Relaxed structures: Sn4S3Se

Biaxial strain was applied to a sheet of Sn4S3Se in its plane. Positive strain is tensile. Only the atoms relaxed in the strained cells.

A sheet of Sn4S3Se, relaxed in PBEsol (VASP):
8
Lattice="4.2432 0 0 0 4.0541 0 0 0 21.5861" pbc="T T F"
Sn 1.867 2.027 6.642
Se 4.128 0 6.789
S 2.017 2.027 9.23
Sn 3.782 0 9.509
Sn 0.42 2.027 12.133
S 2.181 0 12.409
S 0.063 2.027 14.71
Sn 2.514 0 14.966

A sheet of Sn4S3Se, +0.75% biaxial strain in its plane, relaxed in PBEsol (VASP):
8
Lattice="4.2743 0 0 0 4.0847 0 0 0 21.5861" pbc="T T F"
Sn 1.858 2.042 6.661
Se 4.164 0 6.802
S 2.042 2.042 9.243
Sn 3.792 0 9.518
Sn 0.44 2.042 12.123
S 2.188 0 12.396
S 0.057 2.042 14.696
Sn 2.556 0 14.947

A sheet of Sn4S3Se, +1.5% biaxial strain in its plane, relaxed in PBEsol (VASP):
8
Lattice="4.3062 0 0 0 4.1151 0 0 0 21.5861" pbc="T T F"
Sn 1.853 2.058 6.679
Se 4.204 0 6.814
S 2.069 2.058 9.254
Sn 3.807 0 9.526
Sn 0.457 2.058 12.115
S 2.194 0 12.385
S 0.047 2.058 14.684
Sn 2.593 0 14.931

A sheet of Sn4S3Se, +2.25% biaxial strain in its plane, relaxed in PBEsol (VASP):
8
Lattice="4.338 0 0 0 4.1455 0 0 0 21.5861" pbc="T T F"
Sn 1.846 2.073 6.698
Se 4.244 0 6.829
S 2.098 2.073 9.268
Sn 3.821 0 9.536
Sn 0.477 2.073 12.103
S 2.199 0 12.374
S 0.037 2.073 14.667
Sn 2.631 0 14.912
